Computed properties of Ru2Pt3 (R-3m)

The starting structure is a calculated one from the Alexandria database (agm005529769).

The geometry is from r2SCAN (our DFT code, 500 eV cutoff) under symmetry constraints. Single-point runs followed with the hybrid HSE06 (our DFT code). Values from PBEsol (our DFT code) and the machine-learned potential MACE-MPA-0 follow a separate relaxation.

Computing times, on virtual CPUs of a shared AMD EPYC server
Method | k-points | One run
r2SCAN (our DFT code) | 16×16×16 | 2.3 min on 1 CPU
r2SCAN (VASP) | 16×16×16 | not given
PBEsol (our DFT code) | 16×16×16 | 1.7 min on 1 CPU
v2-sregTM (VASP) | 16×16×16 | not given
r2SCAN+SOC (our DFT code) | 16×16×16 | 96 s on 4 CPUs
HSE06 (our DFT code) | 15×15×15 | 79 s on 16 CPUs
HSEsol (our DFT code) | 15×15×15 | 70 s on 16 CPUs
MACE-MPA-0 | n/a | under 1 s on 1 CPU
One run is the wall time to compute the 5-atom cell from scratch, at fixed geometry with those k-points, plus any analysis of its bands, orbitals and charges, which differs between methods.

HSE06 tends to make a metal's bands too wide and its moments too large, so a GGA is often nearer to measurement. The density of states is a broadened average over interpolated bands, and can be 20% or more from the value at the Fermi level itself.

The crystal is trigonal (R-3m). Its primitive cell in POSCAR format:
Ru2Pt3
1.0
-2.7252 0 0
-1.3626 2.3601 0
1.3626 -0.7867 -11.3507
Ru Pt
2 3
Direct
0.8033 0.8033 0.41
0.1967 0.1967 0.59
0 0 0
0.5968 0.5968 0.7903
0.4032 0.4032 0.2097

Property | r2SCAN | HSE06 | PBEsol | MACE-MPA-0
Formation energy (eV/atom) | −0.011 | n/a | −0.010 | −0.017
Volume per atom (Å³) | 14.60 | n/a | 14.37 | 15.00
Bulk modulus (GPa) | n/a | n/a | 305 | 279
Density of states at E_F (states/eV per atom) | 1.00 | 0.83 | 1.04 | n/a
Shear modulus (GPa) | n/a | n/a | 122 | 102
Debye temperature from elasticity (K) | n/a | n/a | 355 | 328
Highest phonon at Γ (cm⁻¹) | n/a | n/a | 270 | 223

It has no band gap in r2SCAN, and the states at the Fermi level are mainly Pt d and Ru d. It has none in HSE06 or HSEsol either.

At 0 K, PBEsol finds no imaginary vibration at the zone centre.